Relaxed structures: Ga2PAs

One point defect at a time was put into Ga2PAs: P vacancy (site 2 of 3); Ga vacancy (site 6 of 6); Cu interstitial. The perfect cell has 24 atoms. Its lattice was held, and the atoms relaxed.

Ga2PAs (Pm), relaxed in r2SCAN:
{"group": "Pm", "cell": {"a": 6.807, "b": 3.93, "c": 9.622, "beta": 90.01}, "sites": [["As", "1a", 0.6661, 0, 0.5829], ["As", "1b", 0.4971, 0.5, 0.2467], ["As", "1b", 0.8358, 0.5, 0.9196], ["Ga", "1a", 0.0075, 0, 0.0067], ["Ga", "1a", 0.3255, 0, 0.6671], ["Ga", "1a", 0.6729, 0, 0.3289], ["Ga", "1b", 0.1613, 0.5, 0.3376], ["Ga", "1b", 0.4923, 0.5, 0.9932], ["Ga", "1b", 0.8409, 0.5, 0.6663], ["P", "1a", 0.0034, 0, 0.2533], ["P", "1a", 0.3303, 0, 0.9138], ["P", "1b", 0.1669, 0.5, 0.5838]]}

Ga2PAs (Pm), relaxed in PBEsol:
{"group": "Pm", "cell": {"a": 6.793, "b": 3.923, "c": 9.602, "beta": 90.02}, "sites": [["As", "1a", 0.666, 0, 0.5828], ["As", "1b", 0.4969, 0.5, 0.2464], ["As", "1b", 0.8359, 0.5, 0.9198], ["Ga", "1a", 0.0078, 0, 0.0071], ["Ga", "1a", 0.3252, 0, 0.6671], ["Ga", "1a", 0.6731, 0, 0.3287], ["Ga", "1b", 0.1612, 0.5, 0.3379], ["Ga", "1b", 0.4919, 0.5, 0.9928], ["Ga", "1b", 0.8411, 0.5, 0.6663], ["P", "1a", 0.0038, 0, 0.2536], ["P", "1a", 0.3301, 0, 0.9136], ["P", "1b", 0.167, 0.5, 0.5838]]}

Ga2PAs (Pm), relaxed in r2SCAN+D3(BJ)-ATM:
{"group": "Pm", "cell": {"a": 6.782, "b": 3.916, "c": 9.587, "beta": 90.01}, "sites": [["As", "1a", 0.666, 0, 0.5829], ["As", "1b", 0.497, 0.5, 0.2466], ["As", "1b", 0.8359, 0.5, 0.9197], ["Ga", "1a", 0.0076, 0, 0.0068], ["Ga", "1a", 0.3255, 0, 0.6671], ["Ga", "1a", 0.6728, 0, 0.3289], ["Ga", "1b", 0.1613, 0.5, 0.3377], ["Ga", "1b", 0.4922, 0.5, 0.9931], ["Ga", "1b", 0.8409, 0.5, 0.6663], ["P", "1a", 0.0035, 0, 0.2534], ["P", "1a", 0.3303, 0, 0.9138], ["P", "1b", 0.167, 0.5, 0.5838]]}

A neutral P vacancy (site 2 of 3) in Ga2PAs (Pm), 24-atom cell, relaxed in r2SCAN:
23
Lattice="-6.8067 3.9301 0.0006 6.8067 3.9301 -0.0006 0.0009 -3.9301 -9.6216" pbc="T T T"
Ga -3.357 1.965 -9.553
Ga 3.43 1.965 -9.552
As 1.114 -1.965 -8.851
P -2.245 0.001 -8.788
P 4.562 -0.001 -8.788
As 1.076 1.965 -8.763
Ga 1.12 -1.965 -6.418
Ga -2.285 -0.129 -6.432
Ga 4.521 0.129 -6.432
Ga 0.821 1.965 -6.234
As 2.243 0.026 -5.584
P 5.711 1.965 -5.58
As 2.243 3.904 -5.584
Ga -0.988 1.965 -3.546
Ga -1.06 5.895 -3.199
Ga -4.537 3.891 -3.135
Ga 2.27 3.969 -3.135
P 0.009 0.016 -2.465
P 0.009 3.914 -2.465
As -3.248 1.965 -2.43
As 3.443 1.965 -2.37
Ga -0.045 -0.002 -0.08
Ga -0.045 3.932 -0.08

A neutral P vacancy (site 2 of 3) in Ga2PAs (Pm), 24-atom cell, relaxed in PBEsol:
23
Lattice="-6.7932 3.9229 0.0009 6.7932 3.9229 -0.0009 0.0013 -3.9229 -9.6024" pbc="T T T"
Ga -3.348 1.961 -9.532
Ga 3.427 1.961 -9.521
As 1.112 -1.961 -8.836
P -2.235 0.004 -8.767
P 4.558 -0.004 -8.768
As 1.072 1.961 -8.74
Ga 1.123 -1.961 -6.404
Ga -2.274 -0.122 -6.411
Ga 4.519 0.122 -6.412
Ga 0.781 1.961 -6.214
As 2.233 0.036 -5.571
P 5.708 1.961 -5.563
As 2.233 3.887 -5.571
Ga -0.984 1.961 -3.585
Ga -1.054 5.884 -3.188
Ga -4.529 3.878 -3.121
Ga 2.264 3.968 -3.122
P 0.004 0.025 -2.469
P 0.004 3.898 -2.469
As -3.221 1.961 -2.422
As 3.435 1.961 -2.366
Ga -0.045 -0.002 -0.088
Ga -0.045 3.925 -0.088

A neutral P vacancy (site 2 of 3) in Ga2PAs (Pm), 24-atom cell, relaxed in r2SCAN+D3(BJ)-ATM:
23
Lattice="-6.782 3.9158 0.0006 6.782 3.9158 -0.0006 0.0009 -3.9158 -9.5868" pbc="T T T"
Ga -3.343 1.958 -9.517
Ga 3.423 1.958 -9.509
As 1.111 -1.958 -8.819
P -2.234 0.003 -8.749
P 4.548 -0.003 -8.75
As 1.071 1.958 -8.739
Ga 1.116 -1.958 -6.392
Ga -2.262 -0.108 -6.395
Ga 4.52 0.108 -6.395
Ga 0.816 1.958 -6.218
As 2.237 0.028 -5.566
P 5.691 1.958 -5.56
As 2.237 3.888 -5.566
Ga -0.999 1.958 -3.548
Ga -1.058 5.874 -3.19
Ga -4.525 3.88 -3.124
Ga 2.257 3.952 -3.125
P 0.002 0.022 -2.463
P 0.002 3.893 -2.463
As -3.24 1.958 -2.417
As 3.429 1.958 -2.36
Ga -0.047 0.002 -0.084
Ga -0.047 3.914 -0.084

A neutral Ga vacancy (site 6 of 6) in Ga2PAs (Pm), 24-atom cell, relaxed in r2SCAN:
23
Lattice="-6.8067 3.9301 0.0006 6.8067 3.9301 -0.0006 0.0009 -3.9301 -9.6216" pbc="T T T"
Ga -3.335 -1.937 -9.522
Ga -3.335 1.937 -9.522
As 1.12 -1.964 -8.843
P 4.553 0 -8.793
As 1.12 1.964 -8.843
P -2.251 0 -8.747
Ga 1.047 -1.98 -6.395
Ga 1.047 1.98 -6.395
Ga -2.195 3.93 -6.406
As 2.268 0 -5.621
P -1.172 1.949 -5.631
P 5.635 1.981 -5.632
As 2.374 3.93 -5.648
Ga -1.089 1.974 -3.287
Ga -1.089 5.886 -3.287
Ga 2.217 0 -3.171
Ga 2.239 3.93 -3.199
P -0.032 0 -2.441
As -3.375 1.972 -2.375
As 3.432 1.958 -2.376
P -0.01 3.93 -2.43
Ga 6.751 3.93 -0.061
Ga -0.083 3.93 -0.037

A neutral Ga vacancy (site 6 of 6) in Ga2PAs (Pm), 24-atom cell, relaxed in PBEsol:
23
Lattice="-6.7932 3.9229 0.0009 6.7932 3.9229 -0.0009 0.0013 -3.9229 -9.6024" pbc="T T T"
Ga -3.317 -1.92 -9.488
Ga -3.317 1.92 -9.488
As 1.119 -1.959 -8.819
P 4.542 0 -8.767
As 1.119 1.959 -8.819
P -2.238 0 -8.642
Ga 1.036 -2 -6.365
Ga 1.036 2 -6.365
Ga -2.172 3.923 -6.379
As 2.466 3.923 -5.668
As 2.263 0 -5.618
P -1.208 1.89 -5.649
P 5.585 2.033 -5.65
Ga -1.091 1.969 -3.304
Ga 5.702 1.954 -3.305
Ga 2.21 0 -3.169
Ga 2.236 3.923 -3.209
P -0.038 0 -2.442
As -3.366 1.969 -2.361
As 3.427 1.954 -2.362
P -0.015 3.923 -2.443
Ga 6.73 3.923 -0.068
Ga -0.102 3.923 -0.047

A neutral Ga vacancy (site 6 of 6) in Ga2PAs (Pm), 24-atom cell, relaxed in r2SCAN+D3(BJ)-ATM:
23
Lattice="-6.782 3.9158 0.0006 6.782 3.9158 -0.0006 0.0009 -3.9158 -9.5868" pbc="T T T"
Ga -3.32 -1.926 -9.482
Ga -3.32 1.926 -9.482
As 1.116 -1.957 -8.811
P 4.535 0 -8.76
As 1.116 1.957 -8.811
P -2.24 0 -8.69
Ga 1.043 -1.978 -6.369
Ga 1.043 1.978 -6.369
Ga -2.187 3.916 -6.382
As 2.259 0 -5.602
P -1.177 1.927 -5.619
P 5.605 1.989 -5.62
As 2.392 3.916 -5.635
Ga -1.088 1.965 -3.281
Ga 5.694 1.951 -3.281
Ga 2.21 0 -3.16
Ga 2.232 3.916 -3.191
P -0.033 0 -2.434
As -3.363 1.965 -2.363
As 3.419 1.951 -2.363
P -0.013 3.916 -2.427
Ga 6.725 3.916 -0.063
Ga -0.086 3.916 -0.039

A neutral Cu interstitial in Ga2PAs (Pm), 24-atom cell, relaxed in r2SCAN:
25
Lattice="-6.8067 3.9301 0.0006 6.8067 3.9301 -0.0006 0.0009 -3.9301 -9.6216" pbc="T T T"
Ga -3.428 -1.886 -9.615
As 1.107 -1.886 -8.897
As 1.068 2.044 -8.878
P -2.287 0.076 -8.829
P 4.52 0.081 -8.83
Cu -1.248 -1.886 -7.983
Ga 1.037 2.044 -6.451
Ga 1.06 -1.886 -6.427
Ga 4.526 0.046 -6.417
Ga -2.281 0.111 -6.416
As 2.215 0.09 -5.641
P -1.162 2.044 -5.644
P 5.626 2.044 -5.619
As 2.215 3.998 -5.641
Ga -1.132 2.044 -3.277
Ga 2.184 0.076 -3.202
Ga 5.672 2.044 -3.235
Ga 2.184 4.011 -3.202
P -0.058 0.086 -2.479
P -0.058 4.001 -2.479
As -3.42 2.044 -2.424
As 3.378 2.044 -2.425
Ga -0.085 0.066 -0.122
Ga -0.085 4.022 -0.122
Ga 3.444 2.044 0

A neutral Cu interstitial in Ga2PAs (Pm), 24-atom cell, relaxed in PBEsol:
25
Lattice="-6.7932 3.9229 0.0009 6.7932 3.9229 -0.0009 0.0013 -3.9229 -9.6024" pbc="T T T"
Ga -3.422 -1.883 -9.59
Ga 3.46 -1.883 -9.602
As 1.121 -1.883 -8.887
As 1.059 2.04 -8.862
P -2.279 0.069 -8.805
P 4.514 0.088 -8.806
Cu -1.213 -1.883 -7.966
Ga 1.05 -1.883 -6.418
Ga -2.278 0.106 -6.402
Ga 4.515 0.051 -6.403
Ga 1.026 2.04 -6.44
As 2.205 0.091 -5.63
P -1.166 2.04 -5.636
P 5.608 2.04 -5.602
As 2.205 3.989 -5.63
Ga -1.133 2.04 -3.277
Ga 2.176 0.074 -3.193
Ga 5.663 2.04 -3.226
Ga 2.176 4.006 -3.193
P -0.062 0.089 -2.477
P -0.062 3.991 -2.477
As -3.413 2.04 -2.416
As 3.371 2.04 -2.421
Ga -0.086 0.073 -0.124
Ga -0.086 4.007 -0.124

A neutral Cu interstitial in Ga2PAs (Pm), 24-atom cell, relaxed in r2SCAN+D3(BJ)-ATM:
25
Lattice="-6.782 3.9158 0.0006 6.782 3.9158 -0.0006 0.0009 -3.9158 -9.5868" pbc="T T T"
Ga -3.415 -1.88 -9.572
As 1.118 -1.88 -8.872
P -2.281 0.076 -8.796
P 4.502 0.081 -8.796
As 1.061 2.036 -8.842
Cu -1.227 -1.88 -7.964
Ga 1.057 -1.88 -6.41
Ga 4.507 0.049 -6.396
Ga -2.275 0.108 -6.395
Ga 1.028 2.036 -6.424
As 2.205 0.089 -5.619
P -1.165 2.036 -5.621
P 5.604 2.036 -5.6
As 2.205 3.984 -5.619
Ga -1.132 2.036 -3.264
Ga 2.173 0.076 -3.189
Ga 5.651 2.036 -3.225
Ga 2.173 3.996 -3.189
P -0.061 0.086 -2.468
P -0.061 3.986 -2.468
As -3.412 2.036 -2.409
As 3.365 2.036 -2.419
Ga -0.085 0.068 -0.12
Ga -0.085 4.005 -0.12
Ga 3.45 2.036 -0.004
